Relaxed structures: Mg4SnSiO8

The amount of P in Mg4SnSiO8 was varied, by putting it in place of one O atom (next to 1 Si) in cells of 28 and 14 atoms. In each cell the atoms and the lattice relaxed.

P substituting for O (next to 1 Si) in Mg4SnSiO8 (F-43m), 6.25% P, spin-polarized, relaxed in r2SCAN (VASP):
28
Lattice="0 -6.0648 0.108 5.9255 0 0 0 -0.1516 8.5515" pbc="T T T"
Si 0 -0.04 0.051
O 2.963 -1.588 1.023
O 0 -1.417 1.025
O 0 -4.697 1.102
Mg 1.484 -2.996 1.103
Mg 4.441 -2.996 1.103
O 2.963 -4.422 1.175
Sn 2.963 -6.05 2.274
O 1.548 -2.901 3.156
O 4.378 -2.901 3.156
Mg 0 -1.507 3.164
Mg 0 -4.609 3.309
O 1.358 -6.1 3.392
O 4.568 -6.1 3.392
Si 2.963 -2.811 4.059
O 2.963 -1.567 5.186
O 0 -4.869 5.349
O 0 -1.679 5.291
P 2.963 -4.47 5.362
Mg 1.386 -0.278 5.395
Mg 4.54 -0.278 5.395
Sn 0 -3.274 6.474
Mg 2.963 -1.718 7.564
O 1.375 -0.21 7.617
O 4.551 -0.21 7.617
O 1.575 -3.202 7.66
O 4.351 -3.202 7.66
Mg 2.963 -4.797 7.797

P substituting for O (next to 1 Si) in Mg4SnSiO8 (F-43m), 6.25% P, spin-polarized, relaxed in PBE (VASP):
28
Lattice="0 -6.1322 0.1095 5.989 0 0 0 -0.1536 8.6483" pbc="T T T"
Si 0 -0.041 0.051
O 2.995 -1.608 1.036
O 0 -1.432 1.036
O 0 -4.753 1.112
Mg 1.501 -3.031 1.115
Mg 4.488 -3.031 1.115
O 2.995 -4.474 1.185
Sn 2.995 -6.119 2.301
O 1.565 -2.935 3.193
O 4.424 -2.935 3.193
Mg 0 -1.522 3.199
Mg 0 -4.661 3.348
O 1.373 -6.163 3.432
O 4.616 -6.163 3.432
Si 2.995 -2.843 4.104
O 2.995 -1.587 5.241
O 0 -4.919 5.406
P 2.995 -4.52 5.424
O 0 -1.691 5.352
Mg 1.404 -0.28 5.459
Mg 4.585 -0.28 5.459
Sn 0 -3.308 6.545
O 1.594 -3.239 7.744
O 4.395 -3.239 7.744
Mg 2.995 -1.737 7.656
O 1.388 -0.213 7.705
O 4.601 -0.213 7.705
Mg 2.995 -4.856 7.885

P substituting for O (next to 1 Si) in Mg4SnSiO8 (F-43m), 12.5% P, spin-polarized, relaxed in r2SCAN (VASP):
14
Lattice="2.9833 2.9833 4.2191 2.9833 -3.3086 4.4491 5.9667 0 0" pbc="T T T"
Sn 2.983 -0.142 2.21
Mg 5.967 1.345 3.268
O 4.599 -0.16 3.365
O 7.334 -0.16 3.365
Mg 5.967 -1.772 3.464
Si 2.983 -3.018 4.244
P 8.95 1.549 5.233
O 8.95 -1.724 5.315
O 5.967 1.208 5.299
O 5.967 -1.799 5.491
Mg 4.547 -0.352 5.472
Mg 7.387 -0.352 5.472
O 7.371 -0.145 7.548
O 10.529 -0.145 7.548

P substituting for O (next to 1 Si) in Mg4SnSiO8 (F-43m), 12.5% P, spin-polarized, relaxed in PBE (VASP):
14
Lattice="3.0157 3.0157 4.2649 3.0157 -3.3486 4.5002 6.0314 0 0" pbc="T T T"
Sn 3.016 -0.14 2.231
Mg 6.031 1.353 3.308
O 4.651 -0.158 3.4
O 7.412 -0.158 3.4
Mg 6.031 -1.798 3.504
Si 3.016 -3.054 4.292
P 9.047 1.563 5.292
O 9.047 -1.751 5.375
O 6.031 1.223 5.353
O 6.031 -1.813 5.547
Mg 4.594 -0.361 5.536
Mg 7.469 -0.361 5.536
O 7.449 -0.153 7.636
O 10.645 -0.153 7.636
